Ge2MgS2Te (P3m1)

Ge2MgS2Te was built from Pb2SnS2Te (P3m1; itself made from PbS by substitution) by replacing Pb by Ge, then replacing Sn by Mg.

Method
Structure relaxed by PBEsol in our DFT code. Relaxed separately: the hybrid HSE06 (our DFT code), the hybrid HSEsol+SOC (our DFT code) and the machine-learned potential PET-OMAD-S.

Computing times, on virtual CPUs of a shared AMD EPYC server
Method | k-points | One run
PBEsol (our DFT code) | 11×11×4 | 44 s on 1 CPU
r2SCAN (our DFT code) | 11×11×4 | 38 s on 1 CPU
HSE06 (our DFT code) | 10×10×4 | 86 s on 6 CPUs
HSEsol+SOC (our DFT code) | 10×10×4 | 4 min on 16 CPUs
HSE06 (VASP) | 6×6×2 | not given
PET-OMAD-S | n/a | under 1 s on 1 CPU
One run is the wall time to compute the 6-atom cell from scratch, at fixed geometry with those k-points, plus any analysis of its bands, orbitals and charges, which differs between methods.

The formation energy's elemental references include the S8 molecule. HSEsol is HSE06's screened hybrid on PBEsol in place of PBE.

Properties
Property | PBEsol | HSE06 | HSEsol+SOC | PET-OMAD-S
Band gap (eV) | 0.33 | 0.87 | 0.62 | n/a
Formation energy (eV/atom) | −0.499 | −0.461 | n/a | −0.501
Volume per atom (Å³) | 21.32 | 22.67 | 21.55 | 21.36
Bulk modulus (GPa) | 52 | n/a | n/a | 48
Harmonic-mean electron mass (m_e) | 0.152 | 0.293 | 0.268 | n/a
Harmonic-mean hole mass (m_e) | 0.45 | n/a | n/a | n/a
Shear modulus (GPa) | 26 | n/a | n/a | 23
Debye temperature from elasticity (K) | 283 | n/a | n/a | 264
Highest TO phonon at Γ (cm⁻¹) | 270 | n/a | n/a | 273

In PBEsol the gap is direct; the valence edge is mainly S p, Ge s and Te p; the conduction edge is mainly Ge p and S s.

Stability
At 0 K, PBEsol finds no imaginary vibration at the zone centre, though r2SCAN in our DFT code finds it unstable against strain.

Structure
The crystal is trigonal (P3m1). Its primitive cell in extended XYZ format, in Å:
6
Lattice="3.9203 0 0 -1.9602 3.3951 0 0 0 9.6108" pbc="T T T"
S 0 2.263 8.19
S 1.96 1.132 1.667
Mg 0 2.263 2.815
Te 0 0 4.872
Ge 0 0 9.519
Ge 1.96 1.132 6.575

Mg has 3 S at 2.54 and 3 Te at 3.06 Å.